Relaxed structures: HfTi5In6

Films of HfTi5In6 with (001) faces were cut to different thicknesses. Each has the bulk's composition, and bare surfaces. Indices refer to the conventional cell of the ordered crystal (Immm). On the tetragonal axes of the simpler crystal in which Ti and Hf aren't told apart, (001) is of the type {110}. The in-plane lattice was held at the bulk's, and all atoms relaxed.

HfTi5In6 (Immm), relaxed in r2SCAN+SOC:
{"group": "Immm", "cell": {"a": 4.238, "b": 8.601, "c": 12.727}, "sites": [["Hf", "2a", 0, 0, 0], ["In", "4h", 0, 0.2445, 0.5], ["In", "8l", 0, 0.2527, 0.1678], ["Ti", "2d", 0, 0.5, 0], ["Ti", "4i", 0, 0, 0.332], ["Ti", "4j", 0, 0.5, 0.3312]]}

The (001) surface of HfTi5In6 (Immm), 6.3 Å film, relaxed in r2SCAN:
12
Lattice="4.2389 0 0 0 8.6059 0 0 0 17.2557" pbc="T T F"
In 2.119 2.123 6.352
In 2.119 6.483 6.352
Ti 0 0 6.643
Ti 0 4.303 6.597
Ti 2.119 0 8.628
In 0 2.12 8.628
Hf 2.119 4.303 8.628
In 0 6.486 8.628
Ti 0 0 10.612
Ti 0 4.303 10.659
In 2.119 2.123 10.903
In 2.119 6.483 10.903

The (001) surface of HfTi5In6 (Immm), 6.3 Å film, relaxed in PBEsol:
12
Lattice="4.2088 0 0 0 8.4989 0 0 0 17.2557" pbc="T T F"
In 2.104 2.096 6.366
In 2.104 6.403 6.366
Ti 0 4.249 6.624
Ti 0 0 6.672
Ti 2.104 0 8.628
In 0 2.095 8.628
Hf 2.104 4.249 8.628
In 0 6.404 8.628
Ti 0 0 10.584
Ti 0 4.249 10.632
In 2.104 2.096 10.89
In 2.104 6.403 10.89

The (001) surface of HfTi5In6 (Immm), 6.3 Å film, relaxed in r2SCAN+SOC:
12
Lattice="4.2376 0 0 0 8.6014 0 0 0 17.2557" pbc="T T F"
In 2.119 2.122 6.354
In 2.119 6.479 6.354
Ti 0 0 6.643
Ti 0 4.301 6.598
Ti 2.119 0 8.628
In 0 2.119 8.628
Hf 2.119 4.301 8.628
In 0 6.482 8.628
Ti 0 0 10.612
Ti 0 4.301 10.658
In 2.119 2.122 10.902
In 2.119 6.479 10.902

The (001) surface of HfTi5In6 (Immm), 12.6 Å film, relaxed in r2SCAN:
24
Lattice="4.2389 0 0 0 8.6059 0 0 0 23.575" pbc="T T F"
In 2.119 2.122 6.315
In 2.119 6.484 6.315
Ti 0 0 6.615
Ti 0 4.303 6.565
Ti 2.119 0 8.642
In 0 2.112 8.571
Hf 2.119 4.303 8.615
In 0 6.494 8.571
In 2.119 2.131 10.737
In 2.119 6.475 10.737
Ti 0 0 10.76
Ti 0 4.303 10.766
Ti 2.119 0 12.809
In 0 2.172 12.838
Ti 2.119 4.303 12.815
In 0 6.434 12.838
Ti 0 4.303 14.933
Hf 0 0 14.96
In 2.119 2.191 15.004
In 2.119 6.415 15.004
Ti 2.119 0 17.01
Ti 2.119 4.303 16.96
In 0 2.181 17.26
In 0 6.425 17.26

The (001) surface of HfTi5In6 (Immm), 12.6 Å film, relaxed in PBEsol:
24
Lattice="4.2088 0 0 0 8.4989 0 0 0 23.575" pbc="T T F"
In 2.104 2.094 6.357
In 2.104 6.405 6.357
Ti 0 4.249 6.617
Ti 0 0 6.659
In 0 2.083 8.602
Hf 2.104 4.249 8.64
In 0 6.415 8.602
Ti 2.104 0 8.668
In 2.104 2.103 10.747
In 2.104 6.396 10.747
Ti 0 0 10.769
Ti 0 4.249 10.767
Ti 2.104 0 12.808
In 0 2.147 12.828
Ti 2.104 4.249 12.806
In 0 6.352 12.828
Hf 0 0 14.935
Ti 0 4.249 14.907
In 2.104 2.166 14.973
In 2.104 6.333 14.973
Ti 2.104 4.249 16.916
Ti 2.104 0 16.958
In 0 2.156 17.218
In 0 6.343 17.218

The (001) surface of HfTi5In6 (Immm), 12.6 Å film, relaxed in r2SCAN+SOC:
24
Lattice="4.2376 0 0 0 8.6014 0 0 0 23.575" pbc="T T F"
In 2.119 2.121 6.318
In 2.119 6.48 6.318
Ti 0 0 6.616
Ti 0 4.301 6.567
Ti 2.119 0 8.642
In 0 2.112 8.572
Hf 2.119 4.301 8.617
In 0 6.49 8.572
In 2.119 2.13 10.737
In 2.119 6.471 10.737
Ti 0 0 10.76
Ti 0 4.301 10.766
Ti 2.119 0 12.809
In 0 2.171 12.838
Ti 2.119 4.301 12.815
In 0 6.431 12.838
Ti 0 4.301 14.933
Hf 0 0 14.958
In 2.119 2.189 15.003
In 2.119 6.412 15.003
Ti 2.119 0 17.008
Ti 2.119 4.301 16.959
In 0 2.18 17.257
In 0 6.422 17.257

The (001) surface of HfTi5In6 (Immm), 19.0 Å film, relaxed in r2SCAN:
36
Lattice="4.2389 0 0 0 8.6059 0 0 0 29.8943" pbc="T T F"
In 2.119 2.121 6.286
In 2.119 6.484 6.286
Ti 0 4.303 6.528
Ti 0 0 6.579
In 0 2.112 8.54
In 0 6.493 8.54
Ti 2.119 0 8.606
Hf 2.119 4.303 8.582
Ti 0 0 10.731
In 2.119 2.131 10.712
Ti 0 4.303 10.735
In 2.119 6.475 10.712
Ti 2.119 0 12.793
In 0 2.175 12.811
Ti 2.119 4.303 12.803
In 0 6.431 12.811
Hf 0 0 14.947
In 2.119 2.2 14.947
Ti 0 4.303 14.947
In 2.119 6.406 14.947
Ti 2.119 0 17.102
In 0 2.175 17.084
Ti 2.119 4.303 17.091
In 0 6.431 17.084
Ti 0 0 19.163
In 2.119 2.131 19.183
Ti 0 4.303 19.159
In 2.119 6.475 19.183
Ti 2.119 0 21.289
Hf 2.119 4.303 21.313
In 0 2.112 21.354
In 0 6.493 21.354
Ti 0 0 23.316
Ti 0 4.303 23.367
In 2.119 2.121 23.608
In 2.119 6.484 23.608

The (001) surface of HfTi5In6 (Immm), 19.0 Å film, relaxed in PBEsol:
36
Lattice="4.2088 0 0 0 8.4989 0 0 0 29.8943" pbc="T T F"
In 2.104 2.094 6.353
In 2.104 6.405 6.353
Ti 0 0 6.649
Ti 0 4.249 6.606
In 0 2.083 8.596
Hf 2.104 4.249 8.632
In 0 6.416 8.596
Ti 2.104 0 8.658
In 2.104 2.102 10.747
In 2.104 6.397 10.747
Ti 0 0 10.763
Ti 0 4.249 10.756
Ti 2.104 0 12.815
In 0 2.15 12.827
Ti 2.104 4.249 12.814
In 0 6.348 12.827
Hf 0 0 14.947
In 2.104 2.177 14.947
Ti 0 4.249 14.947
In 2.104 6.322 14.947
Ti 2.104 0 17.08
In 0 2.15 17.068
Ti 2.104 4.249 17.08
In 0 6.348 17.068
Ti 0 0 19.132
In 2.104 2.102 19.147
Ti 0 4.249 19.139
In 2.104 6.397 19.147
Ti 2.104 0 21.236
In 0 2.083 21.298
Hf 2.104 4.249 21.263
In 0 6.416 21.298
Ti 0 0 23.245
Ti 0 4.249 23.289
In 2.104 2.094 23.542
In 2.104 6.405 23.542

The (001) surface of HfTi5In6 (Immm), 19.0 Å film, relaxed in r2SCAN+SOC:
36
Lattice="4.2376 0 0 0 8.6014 0 0 0 29.8943" pbc="T T F"
In 2.119 2.121 6.291
In 2.119 6.481 6.291
Ti 0 4.301 6.531
Ti 0 0 6.581
In 0 2.112 8.543
In 0 6.49 8.543
Ti 2.119 0 8.607
Hf 2.119 4.301 8.584
Ti 0 0 10.732
In 2.119 2.13 10.713
Ti 0 4.301 10.736
In 2.119 6.471 10.713
Ti 2.119 0 12.794
In 0 2.174 12.811
Ti 2.119 4.301 12.804
In 0 6.428 12.811
Hf 0 0 14.947
In 2.119 2.198 14.947
Ti 0 4.301 14.947
In 2.119 6.403 14.947
Ti 2.119 0 17.101
In 0 2.174 17.083
Ti 2.119 4.301 17.09
In 0 6.428 17.083
Ti 0 0 19.162
In 2.119 2.13 19.181
Ti 0 4.301 19.158
In 2.119 6.471 19.181
Ti 2.119 0 21.287
Hf 2.119 4.301 21.31
In 0 2.112 21.352
In 0 6.49 21.352
Ti 0 0 23.313
Ti 0 4.301 23.364
In 2.119 2.121 23.603
In 2.119 6.481 23.603
